Monoclinic Ga5AsNSb3 from first principles

This crystal was built from Ga5As2Sb3 (Cm; itself made from GaSb by substitution) by replacing 50% of the As by N in an ordered pattern.

Method
We optimised the atoms and lattice with plane-wave r2SCAN in VASP, keeping the symmetry. For comparison we relaxed it with PBEsol (VASP) and the machine-learned potential SevenNet-0.

Computing times, on virtual CPUs of a shared Intel Xeon server
Method | k-points | One run
r2SCAN (VASP) | 7×7×7 | 4.6 min on 16 CPUs
PBEsol (VASP) | 7×7×7 | 2.5 min on 8 CPUs
SevenNet-0 | n/a | under 1 s on 1 CPU
One run is the wall time to compute the 10-atom cell from scratch, at fixed geometry with those k-points, plus any analysis of its bands, orbitals and charges, which differs between methods.

A machine-learned potential finds that this structure, once disturbed, distorts and gains at least 17 meV per atom. The density of states is a broadened average over interpolated bands, and can be 20% or more from the value at the Fermi level itself.

Structure
The crystal is monoclinic (Cm). Its primitive cell in JSON:
{"lattice_angstrom": [[0.0, -4.0819, 0.0], [-6.6625, 2.0409, 0.0522], [-1.7494, 2.0409, -8.5716]], "species": ["Ga", "Ga", "Ga", "Ga", "Ga", "N", "As", "Sb", "Sb", "Sb"], "fractional": [[0.9533, 0.9261, 0.9805], [0.6104, 0.8144, 0.4064], [0.221, 0.5913, 0.8507], [0.7925, 0.4422, 0.1428], [0.4225, 0.2309, 0.6141], [0.7937, 0.6414, 0.946], [0.0103, 0.2507, 0.7698], [0.5869, 0.0448, 0.129], [0.2157, 0.8504, 0.581], [0.3936, 0.4577, 0.3296]]}

Properties
Method | Formation energy (eV/atom) | Volume per atom (Å³) | Density of states within 0.4 eV of E_F (states/eV per atom)
r2SCAN | −0.147 | 23.35 | 0.08
PBEsol | −0.070 | 23.07 | 0.11
SevenNet-0 | −0.057 | 24.63 | n/a

It has no band gap in r2SCAN, and the states at the Fermi level are mainly Sb p and Ga p.

Stability
At 0 K, SevenNet-0 finds it unstable, with imaginary vibration at the zone centre (down to 79i cm⁻¹).